Relaxed structures: FeIr3

In FeIr3, one Ir atom in 24 (site 1 of 2) was replaced by Mg, Mo or Cd. All runs used one cell of 32 atoms, in which the atoms and the lattice relaxed.

FeIr3 (P4/mmm), spin-polarized, relaxed in PBEsol:
{"group": "P4/mmm", "cell": {"a": 3.767, "c": 3.768}, "sites": [["Fe", "1a", 0, 0, 0], ["Ir", "1c", 0.5, 0.5, 0], ["Ir", "2e", 0, 0.5, 0.5]]}

Mg substituting for Ir (site 1 of 2) in FeIr3 (P4/mmm), 1 in 24, spin-polarized, relaxed in PBEsol:
{"group": "Immm", "cell": {"a": 7.522, "b": 7.549, "c": 15.1}, "sites": [["Fe", "8l", 0, 0.2447, 0.1269], ["Fe", "8l", 0, 0.2496, 0.3748], ["Ir", "2a", 0, 0, 0], ["Ir", "2b", 0, 0.5, 0.5], ["Ir", "2c", 0, 0, 0.5], ["Ir", "4i", 0, 0, 0.2496], ["Ir", "4j", 0, 0.5, 0.2485], ["Ir", "8k", 0.25, 0.25, 0.25], ["Ir", "8m", 0.246, 0, 0.3747], ["Ir", "8m", 0.2498, 0, 0.1257], ["Ir", "8n", 0.2471, 0.2515, 0.5], ["Mg", "2d", 0, 0.5, 0]]}

Mg substituting for Ir (site 1 of 2) in FeIr3 (P4/mmm), 1 in 24, spin-polarized, relaxed in HSE06:
{"group": "Immm", "cell": {"a": 7.598, "b": 7.69, "c": 15.179}, "sites": [["Fe", "8l", 0, 0.2494, 0.3749], ["Fe", "8l", 0, 0.2572, 0.1274], ["Ir", "2b", 0, 0.5, 0.5], ["Ir", "2c", 0, 0, 0.5], ["Ir", "2d", 0, 0.5, 0], ["Ir", "4i", 0, 0, 0.2485], ["Ir", "4j", 0, 0.5, 0.2509], ["Ir", "8k", 0.25, 0.25, 0.25], ["Ir", "8m", 0.2469, 0.5, 0.3746], ["Ir", "8m", 0.2493, 0, 0.3741], ["Ir", "8n", 0.2475, 0.249, 0.5], ["Mg", "2a", 0, 0, 0]]}

Mo substituting for Ir (site 1 of 2) in FeIr3 (P4/mmm), 1 in 24, spin-polarized, relaxed in PBEsol:
{"group": "Immm", "cell": {"a": 7.522, "b": 7.539, "c": 15.094}, "sites": [["Fe", "8l", 0, 0.2484, 0.126], ["Fe", "8l", 0, 0.2496, 0.3748], ["Ir", "2a", 0, 0, 0], ["Ir", "2b", 0, 0.5, 0.5], ["Ir", "2c", 0, 0, 0.5], ["Ir", "4i", 0, 0, 0.2488], ["Ir", "4j", 0, 0.5, 0.2503], ["Ir", "8k", 0.25, 0.25, 0.25], ["Ir", "8m", 0.2477, 0.5, 0.1248], ["Ir", "8m", 0.2495, 0, 0.1252], ["Ir", "8n", 0.2476, 0.2505, 0], ["Mo", "2d", 0, 0.5, 0]]}

Cd substituting for Ir (site 1 of 2) in FeIr3 (P4/mmm), 1 in 24, spin-polarized, relaxed in PBEsol:
{"group": "Immm", "cell": {"a": 7.55, "b": 7.564, "c": 15.125}, "sites": [["Cd", "2d", 0, 0.5, 0], ["Fe", "8l", 0, 0.2424, 0.1278], ["Fe", "8l", 0, 0.2498, 0.3747], ["Ir", "2a", 0, 0, 0], ["Ir", "2b", 0, 0.5, 0.5], ["Ir", "2c", 0, 0, 0.5], ["Ir", "4i", 0, 0, 0.2493], ["Ir", "4j", 0, 0.5, 0.2484], ["Ir", "8k", 0.25, 0.25, 0.25], ["Ir", "8m", 0.2419, 0, 0.3735], ["Ir", "8m", 0.2497, 0.5, 0.3743], ["Ir", "8n", 0.244, 0.2536, 0.5]]}

Cd substituting for Ir (site 1 of 2) in FeIr3 (P4/mmm), 1 in 24, spin-polarized, relaxed in HSE06:
32
Lattice="0 7.697 0 -7.6371 0 0 3.8185 3.8485 7.5902" pbc="T T T"
Ir -3.819 1.924 1.897
Cd 0 1.924 1.898
Ir -5.689 3.872 1.897
Ir -1.948 3.872 1.897
Ir -3.819 5.773 1.896
Ir 0 5.773 1.897
Ir -5.689 7.673 1.897
Ir -1.948 7.673 1.897
Fe -3.819 3.856 3.801
Fe 0 3.918 3.842
Ir -5.717 5.773 3.805
Ir -1.92 5.773 3.805
Fe 0 7.628 3.842
Fe -3.819 7.689 3.801
Ir -5.673 9.621 3.821
Ir -1.964 9.621 3.821
Ir -1.909 3.848 5.693
Ir 1.909 3.848 5.693
Ir -3.819 5.773 5.719
Ir 0 5.773 5.702
Ir -1.909 7.697 5.693
Ir 1.909 7.697 5.693
Ir -3.819 9.621 5.683
Ir 0 9.621 5.667
Fe -3.819 7.766 7.543
Fe -3.819 11.476 7.543
Ir -1.855 5.773 7.565
Ir 1.855 5.773 7.565
Fe 0 7.705 7.585
Ir -1.898 9.621 7.58
Ir 1.898 9.621 7.58
Fe 0 11.538 7.585
